Computed properties of Mg2Co3Ni3C2 (P-4m2)

The starting structure is that of MgCNi3 (Pm-3m), with half of the Ni replaced by Co in one ordered arrangement.

Method
We optimised the atoms and lattice with plane-wave PBEsol in VASP, keeping the symmetry. For comparison we relaxed it with the machine-learned potential PET-OMat-S and RPBE (our DFT code).

Computing times, on virtual CPUs of a shared Intel Xeon (Granite Rapids) server
Method | k-points | One run
PBEsol (VASP) | 9×9×5 | not given
RPBE (our DFT code) | 9×9×5 | 27 s on 1 CPU
r2SCAN (our DFT code) | 9×9×5 | 5.4 min on 1 CPU
PET-OMat-S | n/a | under 1 s on 1 CPU
One run is the wall time to compute the 10-atom cell from scratch, at fixed geometry with those k-points, plus any analysis of its bands, orbitals and charges, which differs between methods.

The density of states is a broadened average over interpolated bands, and can be 20% or more from the value at the Fermi level itself. The properties listed below are for a state with no moment on Co or Ni. The formation energy's elemental references include diamond-cubic C.

Properties
Property | Method and value
Formation energy (eV/atom) | PBEsol gives −0.146, PET-OMat-S gives −0.124, RPBE gives −0.105
Volume per atom (Å³) | PBEsol gives 10.52, PET-OMat-S gives 10.87, RPBE gives 11.17
Bulk modulus (GPa) | PET-OMat-S gives 182
Density of states at E_F (states/eV per atom) | PBEsol gives 0.59, RPBE gives 0.66

It has no band gap in PBEsol, and the states at the Fermi level are mainly Co d and Ni d.

Stability
At 0 K, PET-OMat-S finds no imaginary vibration in a supercell of 40 atoms.

Structure
The crystal is tetragonal, P-4m2 (No. 115), with a = 3.742 Å, c = 7.514 Å. Its sites are C 2f (1/2, 1/2, 0.250); Mg 1a (0, 0, 0), 1d (0, 0, 1/2); Co 2g (0, 1/2, 0.257), 1c (1/2, 1/2, 1/2); Ni 1b (1/2, 1/2, 0), 2g (1/2, 0, 0.255).